Relaxed structures: Ga2Al3

Films of Ga2Al3 with (010) faces were cut to different thicknesses. Each has the bulk's composition, and bare surfaces. Indices refer to the conventional cell of the ordered crystal (C2/m). On the cubic axes of the simpler crystal in which Al and Ga aren't told apart, (010) is of the type {110}. The in-plane lattice was held at the bulk's, and all atoms relaxed.

The (010) surface of Ga2Al3 (C2/m), 5.9 Å film, relaxed in PBE:
20
Lattice="8.5285 0.0012 0 -1.9611 6.856 0 0 0 17.4181" pbc="T T F"
Ga 5.16 2.718 6.408
Ga 1.407 4.14 6.408
Al 0.454 1.318 6.596
Al 6.113 5.539 6.596
Al 4.264 0.001 6.659
Al 2.809 2.081 7.927
Al -0.981 3.428 7.861
Al 3.758 4.776 7.927
Ga 6.626 0.696 8.007
Ga -0.059 6.161 8.007
Ga 5.186 2.734 9.411
Ga 1.382 4.123 9.411
Al 0.475 1.347 9.492
Al 6.093 5.51 9.492
Al 4.264 0.001 9.557
Al 2.829 2.111 10.822
Al -0.981 3.428 10.759
Al 3.738 4.747 10.822
Ga 6.652 0.712 11.01
Ga -0.085 6.145 11.01

The (010) surface of Ga2Al3 (C2/m), 7.4 Å film, relaxed in PBE:
25
Lattice="8.5285 0.0012 0 -1.9611 6.856 0 0 0 18.8908" pbc="T T F"
Ga 5.155 2.79 6.551
Ga 1.413 4.067 6.551
Al 4.264 0.001 6.683
Al 0.474 1.356 6.67
Al 6.093 5.501 6.67
Ga 6.637 0.698 7.968
Al 2.848 2.049 8.004
Al -0.981 3.428 7.999
Al 3.719 4.809 8.004
Ga -0.07 6.159 7.968
Al 4.264 0.001 9.445
Al 0.474 1.378 9.445
Ga 5.171 2.798 9.445
Ga 1.397 4.059 9.445
Al 6.093 5.48 9.445
Ga 6.637 0.698 10.923
Al 2.848 2.049 10.886
Al -0.981 3.428 10.892
Al 3.719 4.809 10.886
Ga -0.07 6.159 10.923
Al 4.264 0.001 12.208
Al 0.474 1.356 12.221
Al 6.093 5.501 12.221
Ga 5.155 2.79 12.34
Ga 1.413 4.067 12.34

The (010) surface of Ga2Al3 (C2/m), 8.8 Å film, relaxed in PBE:
30
Lattice="8.5285 0.0012 0 -1.9611 6.856 0 0 0 20.3635" pbc="T T F"
Ga 5.158 2.787 6.545
Ga 1.409 4.071 6.545
Al 4.264 0.001 6.734
Al 0.482 1.388 6.709
Al 6.085 5.47 6.709
Ga 6.64 0.696 7.877
Ga -0.073 6.161 7.877
Al 2.851 2.044 7.992
Al -0.981 3.428 7.975
Al 3.716 4.813 7.992
Al 4.264 0.001 9.528
Al 0.464 1.372 9.502
Ga 5.181 2.771 9.471
Ga 1.387 4.087 9.471
Al 6.103 5.485 9.502
Al -0.981 3.428 10.835
Ga 6.632 0.659 10.893
Al 2.82 2.057 10.862
Al 3.748 4.801 10.862
Ga -0.064 6.198 10.893
Al 4.264 0.001 12.388
Al 0.432 1.384 12.371
Al 6.135 5.473 12.371
Ga 5.172 2.733 12.487
Ga 1.395 4.124 12.487
Al -0.981 3.428 13.629
Al 2.802 2.041 13.655
Al 3.766 4.816 13.655
Ga 6.654 0.643 13.818
Ga -0.087 6.214 13.818

The (010) surface of Ga2Al3 (C2/m), 10.3 Å film, relaxed in PBE:
35
Lattice="8.5285 0.0012 0 -1.9611 6.856 0 0 0 21.8362" pbc="T T F"
Ga 5.128 2.777 6.46
Ga 1.439 4.081 6.46
Al 0.47 1.382 6.645
Al 6.097 5.475 6.645
Al 4.264 0.001 6.672
Ga 6.636 0.698 7.821
Ga -0.069 6.159 7.821
Al -0.981 3.428 7.942
Al 2.836 2.038 7.969
Al 3.731 4.82 7.969
Ga 5.18 2.764 9.414
Ga 1.387 4.093 9.414
Al 4.264 0.001 9.501
Al 0.455 1.372 9.476
Al 6.113 5.485 9.476
Ga 6.652 0.68 10.918
Al 2.824 2.054 10.918
Al -0.981 3.428 10.918
Al 3.743 4.803 10.918
Ga -0.085 6.177 10.918
Al 4.264 0.001 12.335
Al 0.455 1.372 12.36
Ga 5.18 2.764 12.423
Ga 1.387 4.093 12.423
Al 6.113 5.485 12.36
Al 2.836 2.038 13.867
Al -0.981 3.428 13.894
Al 3.731 4.82 13.867
Ga 6.636 0.698 14.015
Ga -0.069 6.159 14.015
Al 4.264 0.001 15.164
Al 0.47 1.382 15.191
Al 6.097 5.475 15.191
Ga 5.128 2.777 15.376
Ga 1.439 4.081 15.376
